Relaxed structures: Sc3In2N5

Films of Sc3In2N5 with (110) faces were cut to different thicknesses. Each has the bulk's composition, and bare surfaces. Indices refer to the conventional cell of the ordered crystal (I4/mmm). On the cubic axes of the simpler crystal in which Sc and In aren't told apart, (110) is of the type {100}. The in-plane lattice was held at the bulk's, and all atoms relaxed.

The (110) surface of Sc3In2N5 (I4/mmm), 4.6 Å film, relaxed in PBE (VASP):
20
Lattice="4.587 0 0 -2.2935 11.5769 0 0 0 15.2935" pbc="T T F"
N 2.294 2.325 6.444
N 0 9.252 6.444
In 0 2.341 6.499
In 2.294 9.236 6.499
N 0 0 6.613
Sc 2.294 0 6.577
Sc 2.294 4.633 6.582
N 0 4.708 6.592
Sc 0 6.944 6.582
N 2.294 6.869 6.592
Sc 0 0 8.717
N 2.294 0 8.68
Sc 0 4.633 8.711
N 2.294 4.708 8.701
N 0 6.869 8.701
Sc 2.294 6.944 8.711
N 0 2.325 8.849
In 2.294 2.341 8.794
In 0 9.236 8.794
N 2.294 9.252 8.849

The (110) surface of Sc3In2N5 (I4/mmm), 6.9 Å film, relaxed in PBE (VASP):
30
Lattice="4.587 0 0 -2.2935 11.5769 0 0 0 17.5871" pbc="T T F"
In 0 2.342 6.448
In 2.294 9.235 6.448
N 2.294 2.32 6.456
N 0 9.257 6.456
N 0 0 6.588
Sc 2.294 0 6.605
N 0 4.723 6.581
Sc 2.294 4.672 6.614
Sc 0 6.905 6.614
N 2.294 6.854 6.581
Sc 0 0 8.794
N 2.294 0 8.794
N 0 2.327 8.794
In 2.294 2.336 8.794
Sc 0 4.587 8.794
N 2.294 4.7 8.794
N 0 6.877 8.794
Sc 2.294 6.99 8.794
In 0 9.241 8.794
N 2.294 9.25 8.794
N 0 0 10.999
Sc 2.294 0 10.982
N 0 4.723 11.006
Sc 2.294 4.672 10.973
Sc 0 6.905 10.973
N 2.294 6.854 11.006
In 0 2.342 11.139
N 2.294 2.32 11.131
In 2.294 9.235 11.139
N 0 9.257 11.131

The (110) surface of Sc3In2N5 (I4/mmm), 9.2 Å film, relaxed in PBE (VASP):
40
Lattice="4.587 0 0 -2.2935 11.5769 0 0 0 19.8806" pbc="T T F"
N 2.294 2.325 6.433
In 0 2.35 6.443
In 2.294 9.227 6.443
N 0 9.252 6.433
N 0 0 6.611
Sc 2.294 0 6.603
N 0 4.717 6.597
Sc 2.294 4.673 6.618
Sc 0 6.904 6.618
N 2.294 6.86 6.597
Sc 0 0 8.789
N 2.294 0 8.762
N 0 2.327 8.803
In 2.294 2.332 8.759
Sc 0 4.618 8.809
N 2.294 4.706 8.784
N 0 6.871 8.784
Sc 2.294 6.959 8.809
In 0 9.245 8.759
N 2.294 9.25 8.803
N 0 0 11.119
Sc 2.294 0 11.092
In 0 2.332 11.121
N 2.294 2.327 11.077
Sc 2.294 4.618 11.072
N 0 4.706 11.096
N 2.294 6.871 11.096
Sc 0 6.959 11.072
N 0 9.25 11.077
In 2.294 9.245 11.121
Sc 0 0 13.278
N 2.294 0 13.269
Sc 0 4.673 13.262
N 2.294 4.717 13.284
N 0 6.86 13.284
Sc 2.294 6.904 13.262
N 0 2.325 13.447
In 2.294 2.35 13.437
In 0 9.227 13.437
N 2.294 9.252 13.447
